Crystal record: Li6LaCeBi4 (C2/m)

This crystal was built from Li3CeBi2 (P-3m1) by replacing 50% of the Ce by La in an ordered pattern.

How was it computed?
PBEsol: plane-wave DFT (our DFT code), gave the structure
MACE-MPA-0: machine-learned potential, relaxed for itself
r2SCAN: meta-GGA DFT (VASP), at the PBEsol geometry

Computing times, on virtual CPUs of a shared AMD EPYC server
Method | k-points | One run
PBEsol (our DFT code) | 7×7×7 | 2.1 min on 12 CPUs
r2SCAN (VASP) | 7×7×7 | not given
HSE06 (our DFT code) | 7×7×7 | 46 min on 16 CPUs
HISS (our DFT code) | 7×7×7 | 77 min on 16 CPUs
MACE-MPA-0 | n/a | under 1 s on 1 CPU
One run is the wall time to compute the 12-atom cell from scratch, at fixed geometry with those k-points, plus any analysis of its bands, orbitals and charges, which differs between methods.

Spin-orbit coupling is left out of the properties listed below, though the crystal holds Bi. Bulk Li6LaCeBi4 was computed with parallel spins. At its relaxed geometry under PBEsol, the lower of two antiparallel starts ends within 15 meV per magnetic atom, so the true order is left open.

Where are the atoms?
The crystal is monoclinic (C2/m). Its primitive cell in extended XYZ format, in Å:
12
Lattice="-4.6691 0 0 0 8.0868 -0.0012 2.3345 -4.0423 -7.4186" pbc="T T T"
Li 0 0.012 -0.016
Li 0 -0.011 -7.403
Li -2.335 -1.351 -6.329
Li 0 2.7 -6.328
Li 0 5.388 -1.092
Li -2.335 1.352 -1.09
La -2.335 4.044 -3.71
Ce 0 0.001 -3.71
Bi -2.335 6.759 -1.838
Bi 0 2.675 -1.826
Bi 0 -2.674 -5.593
Bi -2.335 1.329 -5.582

What is known of its stability?
At 0 K, MACE-MPA-0 finds no imaginary vibration in a supercell of 24 atoms.

What does the calculation predict?
Property | PBEsol | MACE-MPA-0 | r2SCAN
Band gap (eV) | 0.00 | n/a | 0.32
Formation energy (eV/atom) | −0.709 | −0.700 | n/a
Spin moment per atom (μB) | 0.08 | n/a | 0.08
Volume per atom (Å³) | 23.34 | 24.19 | n/a
Bulk modulus (GPa) | n/a | 39 | n/a

It has no band gap in PBEsol, and the states at the Fermi level are mainly Ce f.